Relaxed structures: La2CoPtO6

Films of La2CoPtO6 with (010) faces were cut to different thicknesses. Each has the bulk's composition, and bare surfaces. The in-plane lattice was held at the bulk's, and all atoms relaxed.

The (010) surface of La2CoPtO6 (P21/c), 5.8 Å film, spin-polarized, relaxed in PBEsol:
20
Lattice="5.4523 -0.0002 0 -0.0426 7.7799 0 0 0 18.2601" pbc="T T F"
O 1.671 3.702 6.712
O 1.586 0.128 6.764
La 2.616 5.767 7.222
O 4.992 1.913 7.495
Co 0.121 0.084 7.735
Pt 5.402 3.864 7.675
La 2.649 1.937 7.923
O 0.438 5.833 7.972
O 3.892 7.484 8.227
O 3.703 4.295 8.737
O 0.998 0.406 9.523
O 1.187 3.594 10.033
O 3.185 1.943 10.288
La 5.354 5.827 10.337
Co 2.825 3.974 10.525
Pt 2.655 7.754 10.586
O 2.245 5.803 10.765
La 5.364 1.877 11.038
O 4.291 4.018 11.496
O 4.376 7.592 11.548

The (010) surface of La2CoPtO6 (P21/c), 8.7 Å film, spin-polarized, relaxed in PBEsol:
30
Lattice="5.4523 -0.0002 0 -0.0426 7.7799 0 0 0 21.1524" pbc="T T F"
O 1.607 3.802 6.659
O 1.688 0.185 6.787
La 2.601 5.862 7.211
O 4.977 1.949 7.573
Pt 5.289 3.922 7.561
O 0.228 5.897 7.665
Co 0.127 0.229 7.762
La 2.556 2.08 7.951
O 3.626 4.321 8.715
O 3.71 7.399 8.825
O 1.015 0.342 9.539
O 1.205 3.573 9.715
La 5.294 5.819 10.074
O 3.257 1.95 10.337
Pt 2.726 0 10.576
Co 2.705 3.89 10.576
O 2.153 5.83 10.815
La 0.116 1.961 11.078
O 4.205 4.207 11.438
O 4.395 7.438 11.613
O 1.699 0.38 12.328
O 1.783 3.459 12.437
La 2.854 5.7 13.202
Co 5.283 7.551 13.39
O 5.182 1.883 13.487
Pt 0.12 3.858 13.591
O 0.433 5.831 13.579
La 2.809 1.918 13.942
O 3.722 7.594 14.365
O 3.803 3.977 14.494

The (010) surface of La2CoPtO6 (P21/c), 8.7 Å film, spin-polarized, relaxed in r2SCAN:
30
Lattice="5.5616 0.0118 0 -0.0264 7.8971 0 0 0 21.1524" pbc="T T F"
O 1.652 3.811 6.717
O 1.677 0.165 6.791
La 2.616 5.894 7.3
O 5.057 1.962 7.611
Pt 5.421 3.962 7.614
Co 0.148 0.232 7.753
O 0.282 5.942 7.751
La 2.651 2.085 7.951
O 3.725 4.356 8.749
O 3.818 7.514 8.834
O 1.068 0.346 9.535
O 1.271 3.638 9.71
La 5.423 5.926 10.127
O 3.314 1.96 10.383
Pt 2.781 0.006 10.576
Co 2.768 3.954 10.576
O 2.221 5.949 10.769
La 0.112 1.983 11.025
O 4.264 4.27 11.442
O 4.468 7.563 11.618
O 1.717 0.395 12.318
O 1.81 3.553 12.404
La 2.885 5.823 13.202
O 5.253 1.967 13.402
Co 5.387 7.677 13.4
Pt 0.114 3.947 13.539
O 0.478 5.947 13.542
La 2.919 2.015 13.852
O 3.884 4.098 14.436
O 3.858 7.743 14.362

The (010) surface of La2CoPtO6 (P21/c), 11.6 Å film, spin-polarized, relaxed in PBEsol:
40
Lattice="5.4523 -0.0002 0 -0.0426 7.7799 0 0 0 24.0447" pbc="T T F"
O 1.664 3.779 6.7
O 1.76 0.135 6.809
La 2.626 5.822 7.338
O 5.036 1.903 7.636
Pt 5.349 3.881 7.628
O 0.232 5.876 7.707
Co 0.176 0.167 7.763
La 2.599 2.044 7.951
O 3.723 4.247 8.836
O 3.757 7.396 8.889
O 1.03 0.271 9.54
O 1.232 3.603 9.692
La 5.307 5.784 10.143
O 3.208 1.952 10.366
Co 2.73 3.827 10.647
Pt 2.697 7.761 10.589
O 2.213 5.789 10.74
La 0.064 1.935 10.937
O 4.317 4.244 11.737
O 4.377 7.382 11.694
O 1.612 0.354 12.308
O 1.672 3.492 12.351
La 2.768 5.824 13.108
O 4.961 1.899 13.305
Co -0.018 7.717 13.398
Pt -0.008 3.871 13.455
O 0.461 5.842 13.678
La 2.602 1.894 13.901
O 3.936 7.493 14.353
O 3.735 4.161 14.505
O 1.018 0.357 15.209
O 1.052 3.506 15.155
La 5.304 5.934 16.094
O 2.98 1.986 16.337
Co 2.881 4.057 16.282
O 2.288 5.793 16.409
Pt 2.601 7.771 16.417
La 5.374 1.932 16.707
O 4.465 4.025 17.236
O 4.369 7.669 17.345

The (010) surface of La2CoPtO6 (P21/c), 11.6 Å film, spin-polarized, relaxed in r2SCAN (doubtful):
40
Lattice="5.5616 0.0118 0 -0.0264 7.8971 0 0 0 24.0447" pbc="T T F"
O 1.718 3.822 6.73
O 1.752 0.151 6.794
La 2.661 5.89 7.374
O 5.117 1.95 7.615
Pt 5.476 3.964 7.616
Co 0.205 0.217 7.74
O 0.303 5.949 7.775
La 2.69 2.077 7.936
O 3.825 4.322 8.824
O 3.854 7.522 8.867
O 1.068 0.304 9.522
O 1.222 3.59 9.711
La 5.436 5.9 10.177
O 3.292 1.955 10.376
Co 2.778 3.924 10.569
Pt 2.766 7.893 10.557
O 2.291 5.924 10.682
La 0.045 1.945 10.948
O 4.443 7.528 11.642
O 4.412 4.262 11.753
O 1.644 0.308 12.291
O 1.675 3.573 12.403
La 2.813 5.899 13.097
O 5.085 1.981 13.363
Pt -0.002 3.939 13.488
Co -0.016 7.866 13.475
O 0.498 5.897 13.669
La 2.668 1.946 13.868
O 3.99 7.544 14.334
O 3.836 4.259 14.523
O 1.057 0.368 15.221
O 1.087 3.567 15.178
La 5.457 6.032 16.109
O 3.097 2.007 16.27
Co 2.973 4.171 16.304
Pt 2.708 0.009 16.429
O 2.323 5.893 16.43
La 5.455 1.947 16.671
O 4.52 4.105 17.251
O 4.485 7.776 17.315
